Magnetic moments of Tm2Hf2V4Si7 (I4/mmm)

The starting structure is that of Fe4Hf4Ge7 (I4/mmm), with the Hf on one of its sites replaced by Tm, Fe replaced by V, and Ge replaced by Si.

VASP relaxed the atoms and the lattice in PBE, with PBE PAW potentials (Si, V_pv, Tm_3, Hf_pv), a 520 eV cutoff, Gaussian smearing of 0.1 eV and 5×5×5 k-points along the computed cell's own vectors. The spins are collinear and spin–orbit coupling is left out, so no moment has an orbital part. An atom's moment is the part within a sphere round it, so the atoms' moments needn't add up to the cell's.

Computing times, on virtual CPUs of a shared server
Method | k-points | Work | Runs | Total CPU time
PBE (VASP) | 5×5×5 | 1 cell of 30 atoms, relaxed | 6 | 8.7 h
A total includes any relaxation, mostly from another method's geometry, and further runs for band edges, spin states, other properties or references, whose cells and meshes can differ.

The 4f electrons of Tm are frozen in the core, as in Tm³⁺, so no computed moment includes theirs. By Hund's rules the free ion has 7 μB, from spin and orbit together, and a crystal's field can lower that. The PBE formation energy is against the pure elements, each relaxed by the same method, and has no fitted corrections. In a test on known compounds, such values lay typically 0.05 eV per atom from measured enthalpies, and over 0.18 in one case of ten. It doesn't show whether the crystal is stable against other compounds.

Property | Method and value
Net spin moment of the 30-atom cell, without the 4f electrons of Tm | PBE gives 0.00 μB
Formation energy | PBE gives −0.601 eV/atom
Volume | PBE gives 16.22 Å³ per atom

In PBE the state given has no atom with a moment of 0.1 μB or more, and no gap or one of under 0.1 eV. Its spins started with sizes of 2.5 μB on V. The crystal was first relaxed from a start with parallel spins, and two other patterns of signs were then tried at that geometry. Both ended with much the same moments as the first. An order that wasn't tried may lie lower. The relaxation kept the symmetry of the atoms and their starting spins. Any distortions of under 0.02 Å were then averaged out.

The crystal is tetragonal, I4/mmm (No. 139), with a = 13.485 Å, c = 5.352 Å. These and the sites are of the conventional cell, and the computed one has 30 atoms.

Element | Site | Position | Spin moment in PBE, without the 4f electrons of Tm (μB)
Si | 8h | 0.2985, 0.2985, 0 | 0.00
Si | 8i | 0, 0.2962, 0 | 0.00
Si | 8j | 0.0891, 1/2, 0 | 0.00
Si | 4e | 0, 0, 0.2674 | 0.00
V | 16k | 0.1506, 0.3494, 1/4 | 0.00
Tm | 8h | 0.1378, 0.1378, 0 | 0.00
Hf | 8j | 0, 0.1992, 1/2 | 0.00